Crystal record: TiTaVMoSi8 (Pmm2)

TiTaVMoSi8 was modelled from TiTa2MoSi8 (Pmm2; itself made from TiSi2 by substitution) by replacing 50% of the Ta by V in an ordered pattern.

How was it computed?
The geometry is from PBE (VASP, 500 eV cutoff) under symmetry constraints. Single-point runs followed with r2SCAN (Quantum ESPRESSO). Values from the machine-learned potential PET-MAD-S 1.6 follow a separate relaxation.

Computing times, on virtual CPUs of a shared server
Method | k-points | One run
PBE (VASP) | 10×10×3 | not given
r2SCAN (Quantum ESPRESSO) | 10×10×3 | 7.1 min on 16 CPUs
PET-MAD-S 1.6 | n/a | under 1 s on 1 CPU
One run is the wall time to compute the 12-atom cell from scratch, at fixed geometry with those k-points, plus any analysis of its bands, orbitals and charges, which differs between methods.

A machine-learned potential finds that this structure, once disturbed, distorts and gains at least 9 meV per atom. The density of states is a broadened average over interpolated bands, and can be 20% or more from the value at the Fermi level itself.

Where are the atoms?
The crystal is orthorhombic, Pmm2 (No. 25), with a = 3.495 Å, b = 3.557 Å, c = 13.750 Å. Its sites are Si 1c (1/2, 0, 0.0615), 1d (1/2, 1/2, 0.9418), 1c (1/2, 0, 0.7358), 1d (1/2, 1/2, 0.2592), 1a (0, 0, 0.5610), 1b (0, 1/2, 0.4440), 1a (0, 0, 0.2573), 1b (0, 1/2, 0.7384); Ti 1c (1/2, 0, 0.3992); Mo 1b (0, 1/2, 0.1177); V 1d (1/2, 1/2, 0.6019); Ta 1a (0, 0, 0.8822).

What is known of its stability?
At 0 K, PET-MAD-S 1.6 finds it unstable, with imaginary vibration in a supercell of 48 atoms (down to 134i cm⁻¹).

What does the calculation predict?
Property | Method and value
Formation energy (eV/atom) | PBE gives −0.305, PET-MAD-S 1.6 gives −0.327
Volume per atom (Å³) | PBE gives 14.25, PET-MAD-S 1.6 gives 13.77
Bulk modulus (GPa) | PET-MAD-S 1.6 gives 151
Density of states within 0.4 eV of E_F (states/eV per atom) | PBE gives 0.48, r2SCAN gives 0.42

It has no band gap in PBE.